Relaxed structures: Zn2SnGeO6

Biaxial strain was applied to Zn2SnGeO6 in the (10-10) plane. Positive strain is tensile. The atoms and the rest of the lattice relaxed, so that the only stress is the imposed one.

Zn2SnGeO6 (R3), -0.75% biaxial strain in the (10-10) plane, relaxed in PBEsol (GPAW):
10
Lattice="-2.5576 4.4904 1.4972 2.5576 4.4904 1.4972 0 4.4904 -2.9944" pbc="T T T"
Ge -0.001 4.487 -2.991
O -0.67 5.422 -1.482
O 1.068 7.738 -1.433
O -1.76 7.741 -0.225
Zn 0.006 3.82 -0.005
Sn 0.003 6.774 0.004
Zn -0.005 10.508 -0.005
O 1.602 5.42 0.151
O -0.931 5.427 1.33
O 0.688 7.736 1.66

Zn2SnGeO6 (R3), +0.75% biaxial strain in the (10-10) plane, relaxed in PBEsol (GPAW):
10
Lattice="-2.5963 4.5581 1.4784 2.5963 4.5581 1.4784 0 4.5585 -2.9582" pbc="T T T"
O -0.68 5.501 -1.465
O 1.09 7.854 -1.416
O -1.785 7.852 -0.221
Zn -0.006 3.896 0.005
Sn -0.002 6.871 -0.005
Zn 0.005 10.677 0.004
O 1.624 5.503 0.151
O -0.944 5.496 1.311
O 0.699 7.857 1.632
Ge 0.001 9.107 2.953

Zn2SnGeO6 (R3), +1.5% biaxial strain in the (10-10) plane, relaxed in PBEsol (GPAW):
10
Lattice="-2.6156 4.5917 1.4688 2.6157 4.5917 1.469 -0.0001 4.5931 -2.942" pbc="T T T"
O -0.686 5.54 -1.457
O 1.1 7.913 -1.41
O -1.798 7.907 -0.221
Zn -0.012 3.934 0.009
Sn -0.005 6.92 -0.01
Zn 0.009 10.762 0.008
O 1.635 5.543 0.15
O -0.95 5.532 1.302
O 0.704 7.917 1.617
Ge 0.002 9.171 2.931

Zn2SnGeO6 (R3), +1.5% biaxial strain in the (10-10) plane, other dimensions held, relaxed in PBEsol (GPAW):
10
Lattice="-2.6156 4.5922 1.4878 2.6156 4.5922 1.4878 0 4.5922 -2.9756" pbc="T T T"
O -0.684 5.54 -1.472
O 1.097 7.913 -1.422
O -1.797 7.91 -0.223
Zn -0.007 3.929 0.005
Sn -0.003 6.921 -0.005
Zn 0.005 10.76 0.006
O 1.636 5.543 0.154
O -0.951 5.536 1.319
O 0.702 7.915 1.642
Ge 0.001 9.174 2.972
